Relaxed structures: Y4Sb3Se

In Y4Sb3Se, every Se atom was replaced by S or Te. Each began in the structure of Y4Sb3Se, and the atoms and the lattice relaxed within its symmetry.

Y4Sb3Se (Pmm2), relaxed in BEEF-vdW (VASP):
{"group": "Pmm2", "cell": {"a": 4.316, "b": 7.344, "c": 7.483}, "sites": [["Sb", "1a", 0, 0, 0.3263], ["Sb", "1b", 0, 0.5, 0.6613], ["Sb", "1c", 0.5, 0, 0.8283], ["Se", "1d", 0.5, 0.5, 0.1611], ["Y", "2g", 0, 0.2522, 0.9969], ["Y", "2h", 0.5, 0.2511, 0.4907]]}

Y4Sb3S (Pmm2), relaxed in PBEsol (VASP):
{"group": "Pmm2", "cell": {"a": 4.189, "b": 7.229, "c": 7.269}, "sites": [["S", "1d", 0.5, 0.5, 0.1615], ["Sb", "1a", 0, 0, 0.3274], ["Sb", "1b", 0, 0.5, 0.662], ["Sb", "1c", 0.5, 0, 0.8275], ["Y", "2g", 0, 0.2578, 0.0025], ["Y", "2h", 0.5, 0.2547, 0.4844]]}

Y4Sb3S (Pmm2), relaxed in BEEF-vdW (VASP):
{"group": "Pmm2", "cell": {"a": 4.273, "b": 7.302, "c": 7.413}, "sites": [["S", "1d", 0.5, 0.5, 0.1623], ["Sb", "1a", 0, 0, 0.3269], ["Sb", "1b", 0, 0.5, 0.6617], ["Sb", "1c", 0.5, 0, 0.8279], ["Y", "2g", 0, 0.2564, 0.0014], ["Y", "2h", 0.5, 0.254, 0.4853]]}

Y4Sb3Te (Pmm2), relaxed in PBEsol (VASP):
{"group": "Pmm2", "cell": {"a": 4.299, "b": 7.347, "c": 7.449}, "sites": [["Sb", "1a", 0, 0, 0.3257], ["Sb", "1b", 0, 0.5, 0.6606], ["Sb", "1c", 0.5, 0, 0.8289], ["Te", "1d", 0.5, 0.5, 0.1611], ["Y", "2g", 0, 0.2463, 0.9901], ["Y", "2h", 0.5, 0.2475, 0.4979]]}

Y4Sb3Te (Pmm2), relaxed in BEEF-vdW (VASP):
{"group": "Pmm2", "cell": {"a": 4.386, "b": 7.42, "c": 7.601}, "sites": [["Sb", "1a", 0, 0, 0.3257], ["Sb", "1b", 0, 0.5, 0.6606], ["Sb", "1c", 0.5, 0, 0.8289], ["Te", "1d", 0.5, 0.5, 0.161], ["Y", "2g", 0, 0.2456, 0.9893], ["Y", "2h", 0.5, 0.2471, 0.4986]]}

Y4Sb3S (Pmm2), held on the lattice of Y4Sb3Se, relaxed in r2SCAN (VASP):
{"group": "Pmm2", "cell": {"a": 4.301, "b": 7.334, "c": 7.447}, "sites": [["S", "1d", 0.5, 0.5, 0.1624], ["Sb", "1a", 0, 0, 0.3262], ["Sb", "1b", 0, 0.5, 0.661], ["Sb", "1c", 0.5, 0, 0.8291], ["Y", "2g", 0, 0.2556, 0.0002], ["Y", "2h", 0.5, 0.2531, 0.4865]]}

Y4Sb3S (Pmm2), held on the lattice of Y4Sb3Se, relaxed in PBEsol (VASP):
{"group": "Pmm2", "cell": {"a": 4.23, "b": 7.269, "c": 7.334}, "sites": [["S", "1d", 0.5, 0.5, 0.1619], ["Sb", "1a", 0, 0, 0.3272], ["Sb", "1b", 0, 0.5, 0.6618], ["Sb", "1c", 0.5, 0, 0.8279], ["Y", "2g", 0, 0.2571, 0.002], ["Y", "2h", 0.5, 0.2543, 0.4848]]}

Y4Sb3S (Pmm2), held on the lattice of Y4Sb3Se, relaxed in BEEF-vdW (VASP):
{"group": "Pmm2", "cell": {"a": 4.316, "b": 7.344, "c": 7.483}, "sites": [["S", "1d", 0.5, 0.5, 0.1627], ["Sb", "1a", 0, 0, 0.3267], ["Sb", "1b", 0, 0.5, 0.6616], ["Sb", "1c", 0.5, 0, 0.8282], ["Y", "2g", 0, 0.2557, 0.0009], ["Y", "2h", 0.5, 0.2537, 0.4857]]}
